Relaxed structures: TaMoAs2

Biaxial strain was applied to TaMoAs2 in the (100) plane. Positive strain is tensile. Indices refer to the conventional cell of the ordered crystal (Imm2). On the tetragonal axes of the simpler crystal in which Mo and Ta aren't told apart, (100) is of the type {100}. The atoms and the rest of the lattice relaxed, so that the only stress is the imposed one.

TaMoAs2 (Imm2), relaxed in rSCAN (VASP):
{"group": "Imm2", "cell": {"a": 3.374, "b": 3.429, "c": 11.573}, "sites": [["As", "2a", 0, 0, 0.8337], ["As", "2b", 0, 0.5, 0.0799], ["Mo", "2b", 0, 0.5, 0.5022], ["Ta", "2a", 0, 0, 0.2494]]}

TaMoAs2 (Imm2), relaxed in SCAN+rVV10 (VASP):
{"group": "Imm2", "cell": {"a": 3.356, "b": 3.413, "c": 11.43}, "sites": [["As", "2a", 0, 0, 0.8333], ["As", "2b", 0, 0.5, 0.0799], ["Mo", "2b", 0, 0.5, 0.5023], ["Ta", "2a", 0, 0, 0.2498]]}

TaMoAs2 (Imm2), -2% biaxial strain in the (100) plane, relaxed in r2SCAN (our DFT code):
{"group": "Imm2", "cell": {"a": 3.36, "b": 3.434, "c": 11.352}, "sites": [["As", "2a", 0, 0, 0.921], ["As", "2b", 0, 0.5, 0.6666], ["Mo", "2a", 0, 0, 0.4987], ["Ta", "2b", 0, 0.5, 0.2486]]}

TaMoAs2 (Imm2), -2% biaxial strain in the (100) plane, relaxed in PBEsol (our DFT code):
{"group": "Imm2", "cell": {"a": 3.35, "b": 3.423, "c": 11.214}, "sites": [["As", "2a", 0, 0, 0.6667], ["As", "2b", 0, 0.5, 0.9214], ["Mo", "2b", 0, 0.5, 0.4987], ["Ta", "2a", 0, 0, 0.2479]]}

TaMoAs2 (Imm2), -2% biaxial strain in the (100) plane, relaxed in LDA (VASP):
{"group": "Imm2", "cell": {"a": 3.336, "b": 3.409, "c": 11.173}, "sites": [["As", "2a", 0, 0, 0.9214], ["As", "2b", 0, 0.5, 0.6667], ["Mo", "2a", 0, 0, 0.4987], ["Ta", "2b", 0, 0.5, 0.2479]]}

TaMoAs2 (Imm2), -2% biaxial strain in the (100) plane, relaxed in rSCAN (VASP):
{"group": "Imm2", "cell": {"a": 3.361, "b": 3.435, "c": 11.341}, "sites": [["As", "2a", 0, 0, 0.6665], ["As", "2b", 0, 0.5, 0.9211], ["Mo", "2b", 0, 0.5, 0.4987], ["Ta", "2a", 0, 0, 0.2485]]}

TaMoAs2 (Imm2), -2% biaxial strain in the (100) plane, relaxed in SCAN+rVV10 (VASP):
{"group": "Imm2", "cell": {"a": 3.344, "b": 3.416, "c": 11.202}, "sites": [["As", "2a", 0, 0, 0.9212], ["As", "2b", 0, 0.5, 0.667], ["Mo", "2a", 0, 0, 0.4985], ["Ta", "2b", 0, 0.5, 0.2481]]}

TaMoAs2 (Imm2), -1% biaxial strain in the (100) plane, relaxed in r2SCAN (our DFT code):
{"group": "Imm2", "cell": {"a": 3.394, "b": 3.403, "c": 11.468}, "sites": [["As", "2a", 0, 0, 0.6664], ["As", "2b", 0, 0.5, 0.9206], ["Mo", "2b", 0, 0.5, 0.4982], ["Ta", "2a", 0, 0, 0.2496]]}

TaMoAs2 (Imm2), -1% biaxial strain in the (100) plane, relaxed in PBEsol (our DFT code):
{"group": "Imm2", "cell": {"a": 3.384, "b": 3.389, "c": 11.328}, "sites": [["As", "2a", 0, 0, 0.6666], ["As", "2b", 0, 0.5, 0.9209], ["Mo", "2b", 0, 0.5, 0.4983], ["Ta", "2a", 0, 0, 0.2491]]}

TaMoAs2 (Imm2), -1% biaxial strain in the (100) plane, relaxed in LDA (VASP):
{"group": "Imm2", "cell": {"a": 3.37, "b": 3.375, "c": 11.287}, "sites": [["As", "2a", 0, 0, 0.9209], ["As", "2b", 0, 0.5, 0.6666], ["Mo", "2a", 0, 0, 0.4983], ["Ta", "2b", 0, 0.5, 0.2491]]}

TaMoAs2 (Imm2), -1% biaxial strain in the (100) plane, relaxed in rSCAN (VASP):
{"group": "Imm2", "cell": {"a": 3.395, "b": 3.403, "c": 11.457}, "sites": [["As", "2a", 0, 0, 0.6664], ["As", "2b", 0, 0.5, 0.9206], ["Mo", "2b", 0, 0.5, 0.4982], ["Ta", "2a", 0, 0, 0.2496]]}

TaMoAs2 (Imm2), -1% biaxial strain in the (100) plane, relaxed in SCAN+rVV10 (VASP):
{"group": "Imm2", "cell": {"a": 3.379, "b": 3.384, "c": 11.316}, "sites": [["As", "2a", 0, 0, 0.6669], ["As", "2b", 0, 0.5, 0.9206], ["Mo", "2b", 0, 0.5, 0.4981], ["Ta", "2a", 0, 0, 0.2492]]}

TaMoAs2 (Imm2), +1% biaxial strain in the (100) plane, relaxed in r2SCAN (our DFT code):
{"group": "Imm2", "cell": {"a": 3.348, "b": 3.463, "c": 11.7}, "sites": [["As", "2a", 0, 0, 0.0802], ["As", "2b", 0, 0.5, 0.8338], ["Mo", "2a", 0, 0, 0.5027], ["Ta", "2b", 0, 0.5, 0.2485]]}

TaMoAs2 (Imm2), +1% biaxial strain in the (100) plane, relaxed in PBEsol (our DFT code):
{"group": "Imm2", "cell": {"a": 3.329, "b": 3.453, "c": 11.557}, "sites": [["As", "2a", 0, 0, 0.8337], ["As", "2b", 0, 0.5, 0.0801], ["Mo", "2b", 0, 0.5, 0.5026], ["Ta", "2a", 0, 0, 0.2488]]}

TaMoAs2 (Imm2), +1% biaxial strain in the (100) plane, relaxed in LDA (VASP):
{"group": "Imm2", "cell": {"a": 3.315, "b": 3.438, "c": 11.515}, "sites": [["As", "2a", 0, 0, 0.8337], ["As", "2b", 0, 0.5, 0.0801], ["Mo", "2b", 0, 0.5, 0.5026], ["Ta", "2a", 0, 0, 0.2488]]}

TaMoAs2 (Imm2), +1% biaxial strain in the (100) plane, relaxed in rSCAN (VASP):
{"group": "Imm2", "cell": {"a": 3.348, "b": 3.463, "c": 11.689}, "sites": [["As", "2a", 0, 0, 0.0803], ["As", "2b", 0, 0.5, 0.8338], ["Mo", "2a", 0, 0, 0.5026], ["Ta", "2b", 0, 0.5, 0.2485]]}

TaMoAs2 (Imm2), +1% biaxial strain in the (100) plane, relaxed in SCAN+rVV10 (VASP):
{"group": "Imm2", "cell": {"a": 3.328, "b": 3.447, "c": 11.545}, "sites": [["As", "2a", 0, 0, 0.0803], ["As", "2b", 0, 0.5, 0.8334], ["Mo", "2a", 0, 0, 0.5026], ["Ta", "2b", 0, 0.5, 0.2489]]}

TaMoAs2 (Imm2), +2% biaxial strain in the (100) plane, relaxed in r2SCAN (our DFT code):
{"group": "Imm2", "cell": {"a": 3.323, "b": 3.497, "c": 11.815}, "sites": [["As", "2a", 0, 0, 0.0806], ["As", "2b", 0, 0.5, 0.8339], ["Mo", "2a", 0, 0, 0.5031], ["Ta", "2b", 0, 0.5, 0.2476]]}

TaMoAs2 (Imm2), +2% biaxial strain in the (100) plane, relaxed in PBEsol (our DFT code):
{"group": "Imm2", "cell": {"a": 3.302, "b": 3.487, "c": 11.671}, "sites": [["As", "2a", 0, 0, 0.0805], ["As", "2b", 0, 0.5, 0.8338], ["Mo", "2a", 0, 0, 0.503], ["Ta", "2b", 0, 0.5, 0.2479]]}

TaMoAs2 (Imm2), +2% biaxial strain in the (100) plane, relaxed in LDA (VASP):
{"group": "Imm2", "cell": {"a": 3.287, "b": 3.472, "c": 11.629}, "sites": [["As", "2a", 0, 0, 0.8338], ["As", "2b", 0, 0.5, 0.0805], ["Mo", "2b", 0, 0.5, 0.503], ["Ta", "2a", 0, 0, 0.2479]]}

TaMoAs2 (Imm2), +2% biaxial strain in the (100) plane, relaxed in rSCAN (VASP):
{"group": "Imm2", "cell": {"a": 3.323, "b": 3.498, "c": 11.804}, "sites": [["As", "2a", 0, 0, 0.8339], ["As", "2b", 0, 0.5, 0.0806], ["Mo", "2b", 0, 0.5, 0.5031], ["Ta", "2a", 0, 0, 0.2476]]}

TaMoAs2 (Imm2), +2% biaxial strain in the (100) plane, relaxed in SCAN+rVV10 (VASP):
{"group": "Imm2", "cell": {"a": 3.303, "b": 3.481, "c": 11.659}, "sites": [["As", "2a", 0, 0, 0.8335], ["As", "2b", 0, 0.5, 0.0807], ["Mo", "2b", 0, 0.5, 0.503], ["Ta", "2a", 0, 0, 0.248]]}

TaMoAs2 (Imm2), +2% biaxial strain in the (100) plane, other dimensions held, relaxed in r2SCAN (our DFT code):
{"group": "Imm2", "cell": {"a": 3.374, "b": 3.497, "c": 11.815}, "sites": [["As", "2a", 0, 0, 0.0803], ["As", "2b", 0, 0.5, 0.8338], ["Mo", "2a", 0, 0, 0.5028], ["Ta", "2b", 0, 0.5, 0.2482]]}

TaMoAs2 (Imm2), +2% biaxial strain in the (100) plane, other dimensions held, relaxed in PBEsol (our DFT code):
{"group": "Imm2", "cell": {"a": 3.358, "b": 3.487, "c": 11.671}, "sites": [["As", "2a", 0, 0, 0.0802], ["As", "2b", 0, 0.5, 0.8336], ["Mo", "2a", 0, 0, 0.5027], ["Ta", "2b", 0, 0.5, 0.2487]]}

TaMoAs2 (Imm2), +2% biaxial strain in the (100) plane, other dimensions held, relaxed in LDA (VASP):
{"group": "Imm2", "cell": {"a": 3.344, "b": 3.472, "c": 11.629}, "sites": [["As", "2a", 0, 0, 0.0802], ["As", "2b", 0, 0.5, 0.8337], ["Mo", "2a", 0, 0, 0.5027], ["Ta", "2b", 0, 0.5, 0.2487]]}

TaMoAs2 (Imm2), +2% biaxial strain in the (100) plane, other dimensions held, relaxed in rSCAN (VASP):
{"group": "Imm2", "cell": {"a": 3.374, "b": 3.498, "c": 11.804}, "sites": [["As", "2a", 0, 0, 0.8338], ["As", "2b", 0, 0.5, 0.0804], ["Mo", "2b", 0, 0.5, 0.5028], ["Ta", "2a", 0, 0, 0.2483]]}

TaMoAs2 (Imm2), +2% biaxial strain in the (100) plane, other dimensions held, relaxed in SCAN+rVV10 (VASP):
{"group": "Imm2", "cell": {"a": 3.355, "b": 3.481, "c": 11.659}, "sites": [["As", "2a", 0, 0, 0.0804], ["As", "2b", 0, 0.5, 0.8334], ["Mo", "2a", 0, 0, 0.5026], ["Ta", "2b", 0, 0.5, 0.2488]]}
